Crystal record: Zr3Te (Pm-3n)

This crystal was derived from Ti3Te (Pm-3n) by replacing Ti by Zr.

Method
Structure relaxed by r2SCAN in the program VASP. Relaxed separately: PBEsol (VASP) and the machine-learned potential PET-OMAD-S.

Computing times, on virtual CPUs of a shared Intel Xeon server
Method | k-points | One run
r2SCAN (VASP) | 8×8×8 | 3.5 min on 1 CPU
PBEsol (VASP) | 8×8×8 | 1.7 min on 1 CPU
SCAN (VASP) | 8×8×8 | 14 min on 1 CPU
SCAN+rVV10 (VASP) | 8×8×8 | 2.9 min on 2 CPUs
HSE06 (VASP) | 6×6×6 | 10 min on 16 CPUs
HSEsol (VASP) | 6×6×6 | 10 min on 16 CPUs
PET-OMAD-S | n/a | under 1 s on 1 CPU
One run is the wall time to compute the 8-atom cell from scratch, at fixed geometry with those k-points, plus any analysis of its bands, orbitals and charges, which differs between methods. HSE06 (VASP) takes its exact exchange from every second k-point along each axis. HSEsol (VASP) takes its exact exchange from every second k-point along each axis.

The thermal expansion is from quasi-harmonic theory to first order, for the perfect crystal. Against 74 measured crystals, r2SCAN's mean coefficient was typically 10% off, and one time in ten 30% or more. PBEsol's was no worse, at 9% and 21%. The phonons were computed in supercells, with k-meshes of their own and a smearing of 0.3 eV. The learned potential's expansion is only a rough guide: typically 10% off PBEsol's, and at times a third or more. A metal's electrons add a small part, which the learned potential leaves out. The heat capacity is that of harmonic phonons and any free electrons at the static lattice, with the work of expansion. Against 65 measured crystals, the heat capacity in r2SCAN or PBEsol was typically 1.5% off, and one time in ten 5% or more.

Structure
The crystal is cubic (Pm-3n). Its primitive cell in POSCAR format:
Zr3Te
1.0
5.6048 0 0
0 5.6048 0
0 0 5.6048
Zr Te
6 2
Direct
0.25 0 0.5
0.75 0 0.5
0.5 0.75 0
0.5 0.25 0
0 0.5 0.75
0 0.5 0.25
0 0 0
0.5 0.5 0.5

Properties
Property | r2SCAN | PBEsol | PET-OMAD-S
Formation energy (eV/atom) | −0.416 | −0.440 | −0.482
Volume per atom (Å³) | 22.01 | 21.23 | 21.16
Mean linear thermal expansion coefficient at 300 K (10⁻⁶/K) | 12.2 | 11.8 | 12.9
Heat capacity at constant pressure at 300 K (J/(K·mol of atoms)) | 25.6 | 25.6 | 24.7

It has no band gap in r2SCAN, and the states at the Fermi level are mainly Zr d. It has none in HSE06 or HSEsol either.

Stability
At 0 K, r2SCAN finds no imaginary vibration at the zone centre.